In3Ga2AsSb4 (R3m)

The starting structure is that of InSb (F-43m), with 1/5 of the Sb replaced by As and 2/5 of the In replaced by Ga in one ordered arrangement.

Method
VASP relaxed the cell in PBE, with PBE PAW potentials (Ga_d, As, In_d, Sb), a 450 eV cutoff, Gaussian smearing of 0.02 eV. A copy was also relaxed with the machine-learned potential PET-OMat-S.

Computing times, on virtual CPUs of a shared server
Method | k-points | One run
PBE (VASP) | 7×7×7 | 4.3 min on 2 CPUs
PET-OMat-S | n/a | under 1 s on 1 CPU
One run is the wall time to compute the 10-atom cell from scratch, at fixed geometry with those k-points, plus any analysis of its bands, orbitals and charges, which differs between methods.

Structure
data_In3Ga2AsSb4
_symmetry_space_group_name_H-M 'R3m'
_symmetry_Int_Tables_number 160
_cell_length_a 4.515
_cell_length_b 4.515
_cell_length_c 55.273
_cell_angle_alpha 90
_cell_angle_beta 90
_cell_angle_gamma 120
loop_
_atom_site_label
_atom_site_fract_x
_atom_site_fract_y
_atom_site_fract_z
Ga1 0 0 0.5965
Ga2 0 0 0.8024
As1 0 0 0.5513
In1 0 0 0.9968
In2 0 0 0.2031
In3 0 0 0.4011
Sb1 0 0 0.945
Sb2 0 0 0.1509
Sb3 0 0 0.7536
Sb4 0 0 0.3495

Stability
At 0 K, PBE finds no imaginary vibration at the zone centre.

Properties
Property | PBE | PET-OMat-S
Formation energy (eV/atom) | −0.144 | −0.132
Volume per atom (Å³) | 32.52 | 32.53
Bulk modulus (GPa) | 41 | 40
Shear modulus (GPa) | 20 | 21
Highest TO phonon at Γ (cm⁻¹) | 222 | 228

It has no band gap in PBE.